Computed properties of Ga5BP4Sb2 (P3m1)

Ga5BP4Sb2 was modelled from Ga5AlAs4Sb2 (P3m1; itself made from GaAs by substitution) by replacing As by P, then replacing Al by B.

Method
Structure relaxed by r2SCAN in the program VASP. Relaxed separately: PBEsol (VASP) and the machine-learned potential PET-OMAD-S.

Computing times, on virtual CPUs of a shared Intel Xeon server
Method | k-points | One run
r2SCAN (VASP) | 9×9×2 | 3.5 min on 4 CPUs
PBEsol (VASP) | 9×9×2 | 2.5 min on 2 CPUs
MS1 (VASP) | 9×9×2 | 2.5 min on 6 CPUs
HSE06 (VASP) | 8×8×2 | 20 min on 16 CPUs
PET-OMAD-S | n/a | under 1 s on 1 CPU
One run is the wall time to compute the 12-atom cell from scratch, at fixed geometry with those k-points, plus any analysis of its bands, orbitals and charges, which differs between methods. HSE06 (VASP) takes its exact exchange from every second k-point along each axis.

A machine-learned potential finds that this structure, once disturbed, distorts and gains at least 59 meV per atom. The formation energy's elemental references include orthorhombic P. The density of states is a broadened average over interpolated bands, and can be 20% or more from the value at the Fermi level itself.

Structure
{"space_group": "P3m1 (No. 156)", "abc_angstrom": [3.901, 3.901, 19.528], "angles": [90, 90, 120], "sites": [["B", "1b", 0.3333, 0.6667, 0.8311], ["Ga", "1a", 0, 0, 0.3282], ["Ga", "1b", 0.3333, 0.6667, 0.1668], ["Ga", "1a", 0, 0, 0.684], ["Ga", "1b", 0.3333, 0.6667, 0.4893], ["Ga", "1a", 0, 0, 0.0071], ["P", "1a", 0, 0, 0.1269], ["P", "1b", 0.3333, 0.6667, 0.2882], ["P", "1a", 0, 0, 0.4497], ["P", "1a", 0, 0, 0.8035], ["Sb", "1b", 0.3333, 0.6667, 0.6245], ["Sb", "1b", 0.3333, 0.6667, 0.9487]]}

Properties
Method | Formation energy (eV/atom) | Volume per atom (Å³) | Bulk modulus (GPa) | Density of states within 0.4 eV of E_F (states/eV per atom)
r2SCAN | −0.121 | 21.45 | n/a | 0.11
PBEsol | −0.037 | 21.12 | n/a | 0.16
PET-OMAD-S | −0.058 | 21.03 | 71 | n/a

It has no band gap in r2SCAN. It has none in HSE06 either.

Stability
At 0 K, PET-OMAD-S finds no imaginary vibration in a supercell of 48 atoms.